Relaxed structures: ScCd2VO6

In ScCd2VO6, every V atom was replaced by As or Nb. Each began in the structure of ScCd2VO6, and the atoms and the lattice relaxed within its symmetry.

ScCd2NbO6 (P4/mmm), held on the lattice of ScCd2VO6, relaxed in PBEsol (Quantum ESPRESSO):
{"group": "P4/mmm", "cell": {"a": 3.909, "c": 7.662}, "sites": [["Cd", "2g", 0, 0, 0.2918], ["Nb", "1c", 0.5, 0.5, 0], ["O", "2e", 0, 0.5, 0.5], ["O", "2f", 0, 0.5, 0], ["O", "2h", 0.5, 0.5, 0.2448], ["Sc", "1d", 0.5, 0.5, 0.5]]}
